Relaxed structures: Ti3Si5C8

The amount of P in Ti3Si5C8 was varied, by putting it in place of one C atom (site 2 of 8) in cells of 64 and 16 atoms. In each cell the atoms and the lattice relaxed.

Ti3Si5C8 (P3m1), relaxed in WC (GPAW):
{"group": "P3m1", "cell": {"a": 3.166, "c": 20.87}, "sites": [["C", "1a", 0, 0, 0.0888], ["C", "1a", 0, 0, 0.5965], ["C", "1b", "1/3", "2/3", 0.3428], ["C", "1b", "1/3", "2/3", 0.7164], ["C", "1b", "1/3", "2/3", 0.9698], ["C", "1c", "2/3", "1/3", 0.226], ["C", "1c", "2/3", "1/3", 0.4773], ["C", "1c", "2/3", "1/3", 0.8348], ["Si", "1a", 0, 0, 0.5044], ["Si", "1a", 0, 0, 0.9974], ["Si", "1b", "1/3", "2/3", 0.2532], ["Si", "1b", "1/3", "2/3", 0.6248], ["Si", "1c", "2/3", "1/3", 0.7453], ["Ti", "1b", "1/3", "2/3", 0.8703], ["Ti", "1c", "2/3", "1/3", 0.1263], ["Ti", "1c", "2/3", "1/3", 0.3778]]}

Ti3Si5C8 (P3m1), relaxed in HISS (our DFT code):
{"group": "P3m1", "cell": {"a": 3.152, "c": 20.735}, "sites": [["C", "1a", 0, 0, 0.0889], ["C", "1a", 0, 0, 0.5966], ["C", "1b", "1/3", "2/3", 0.343], ["C", "1b", "1/3", "2/3", 0.7164], ["C", "1b", "1/3", "2/3", 0.9697], ["C", "1c", "2/3", "1/3", 0.2258], ["C", "1c", "2/3", "1/3", 0.4774], ["C", "1c", "2/3", "1/3", 0.8347], ["Si", "1a", 0, 0, 0.5049], ["Si", "1a", 0, 0, 0.9976], ["Si", "1b", "1/3", "2/3", 0.2535], ["Si", "1b", "1/3", "2/3", 0.625], ["Si", "1c", "2/3", "1/3", 0.7453], ["Ti", "1b", "1/3", "2/3", 0.8697], ["Ti", "1c", "2/3", "1/3", 0.1258], ["Ti", "1c", "2/3", "1/3", 0.3776]]}

P substituting for C (site 2 of 8) in Ti3Si5C8 (P3m1), 3.12% P, spin-polarized, relaxed in r2SCAN (our DFT code):
{"group": "P3m1", "cell": {"a": 6.368, "c": 21.088}, "sites": [["C", "1a", 0, 0, 0.4799], ["C", "1a", 0, 0, 0.8335], ["C", "1b", "1/3", "2/3", 0.3461], ["C", "1b", "1/3", "2/3", 0.7164], ["C", "1b", "1/3", "2/3", 0.9651], ["C", "1c", "2/3", "1/3", 0.0873], ["C", "1c", "2/3", "1/3", 0.5978], ["C", "3d", 0.0001, 0.5, 0.2291], ["C", "3d", 0.0002, 0.5001, 0.4801], ["C", "3d", "1/6", 0.3333, 0.5978], ["C", "3d", 0.1745, 0.349, 0.0838], ["C", "3d", 0.3332, 0.1666, 0.7162], ["C", "3d", 0.3338, 0.1669, 0.3465], ["C", "3d", 0.3339, 0.167, 0.9677], ["C", "3d", 0.5007, 0.0014, 0.833], ["P", "1a", 0, 0, 0.2176], ["Si", "1a", 0, 0, 0.7452], ["Si", "1b", "1/3", "2/3", 0.257], ["Si", "1b", "1/3", "2/3", 0.626], ["Si", "1c", "2/3", "1/3", 0.507], ["Si", "1c", "2/3", "1/3", 0.9963], ["Si", "3d", 0.1666, 0.3333, 0.5071], ["Si", "3d", 0.1689, 0.3378, 0.9937], ["Si", "3d", 0.3332, 0.1666, 0.626], ["Si", "3d", 0.3633, 0.1816, 0.2589], ["Si", "3d", 0.5002, 0.0005, 0.745], ["Ti", "1a", 0, 0, 0.1046], ["Ti", "1a", 0, 0, 0.3811], ["Ti", "1b", "1/3", "2/3", 0.8668], ["Ti", "3d", 0.0007, 0.5003, 0.125], ["Ti", "3d", 0.0015, 0.5007, 0.3815], ["Ti", "3d", 0.3336, 0.1668, 0.8686]]}

P substituting for C (site 2 of 8) in Ti3Si5C8 (P3m1), 3.12% P, spin-polarized, relaxed in PBEsol (our DFT code):
{"group": "P3m1", "cell": {"a": 6.35, "c": 21.026}, "sites": [["C", "1a", 0, 0, 0.4798], ["C", "1a", 0, 0, 0.834], ["C", "1b", "1/3", "2/3", 0.3462], ["C", "1b", "1/3", "2/3", 0.7166], ["C", "1b", "1/3", "2/3", 0.9652], ["C", "1c", "2/3", "1/3", 0.0881], ["C", "1c", "2/3", "1/3", 0.5977], ["C", "3d", 0.0001, 0.5001, 0.4797], ["C", "3d", 0.0008, 0.5004, 0.229], ["C", "3d", 0.1667, 0.3334, 0.5977], ["C", "3d", 0.1755, 0.3509, 0.0841], ["C", "3d", 0.3329, 0.1665, 0.3466], ["C", "3d", 0.3331, 0.1666, 0.7164], ["C", "3d", 0.3341, 0.1671, 0.968], ["C", "3d", 0.5008, 0.0016, 0.8335], ["P", "1a", 0, 0, 0.2157], ["Si", "1a", 0, 0, 0.7454], ["Si", "1b", "1/3", "2/3", 0.2567], ["Si", "1b", "1/3", "2/3", 0.6259], ["Si", "1c", "2/3", "1/3", 0.5065], ["Si", "1c", "2/3", "1/3", 0.9966], ["Si", "3d", 0.1667, 0.3334, 0.5066], ["Si", "3d", 0.1688, 0.3377, 0.9936], ["Si", "3d", 0.3332, 0.1666, 0.6258], ["Si", "3d", 0.363, 0.1815, 0.2587], ["Si", "3d", 0.5003, 0.0005, 0.7451], ["Ti", "1a", 0, 0, 0.1028], ["Ti", "1a", 0, 0, 0.3813], ["Ti", "1b", "1/3", "2/3", 0.867], ["Ti", "3d", 0.0009, 0.5004, 0.1257], ["Ti", "3d", 0.0016, 0.5008, 0.3813], ["Ti", "3d", 0.3337, 0.1668, 0.869]]}

P substituting for C (site 2 of 8) in Ti3Si5C8 (P3m1), 12.5% P, relaxed in r2SCAN (our DFT code):
16
Lattice="3.211 0 0 -1.6055 2.7808 0 0 0 21.8308" pbc="T T T"
C 0 0 1.547
Ti 1.606 0.927 2.325
P 1.606 0.927 4.844
Si 0 1.854 6.003
C 0 1.854 7.828
Ti 1.606 0.927 8.59
C 1.606 0.927 10.657
Si 0 0 11.232
C 0 0 13.136
Si 0 1.854 13.737
C 0 1.854 15.63
Si 1.606 0.927 16.245
C 1.606 0.927 18.094
Ti 0 1.854 18.824
C 0 1.854 20.895
Si 0 0 21.475

P substituting for C (site 2 of 8) in Ti3Si5C8 (P3m1), 12.5% P, relaxed in PBEsol (our DFT code):
16
Lattice="3.1971 0 0 -1.5985 2.7687 0 0 0 21.7941" pbc="T T T"
C 0 0 1.547
Ti 1.599 0.923 2.325
P 1.599 0.923 4.814
Si 0 1.846 5.995
C 0 1.846 7.822
Ti 1.599 0.923 8.58
C 1.599 0.923 10.637
Si 0 0 11.208
C 0 0 13.114
Si 0 1.846 13.712
C 0 1.846 15.607
Si 1.599 0.923 16.219
C 1.599 0.923 18.071
Ti 0 1.846 18.798
C 0 1.846 20.859
Si 0 0 21.434

P substituting for C (site 2 of 8) in Ti3Si5C8 (P3m1), 12.5% P, relaxed in WC (GPAW):
16
Lattice="3.202 0 0 -1.601 2.773 0 0 0 21.8238" pbc="T T T"
C 0 0 1.55
Ti 1.601 0.924 2.33
P 1.601 0.924 4.82
Si 0 1.849 6.001
C 0 1.849 7.831
Ti 1.601 0.924 8.59
C 1.601 0.924 10.65
Si 0 0 11.222
C 0 0 13.131
Si 0 1.849 13.731
C 0 1.849 15.628
Si 1.601 0.924 16.241
C 1.601 0.924 18.097
Ti 0 1.849 18.825
C 0 1.849 20.888
Si 0 0 21.464
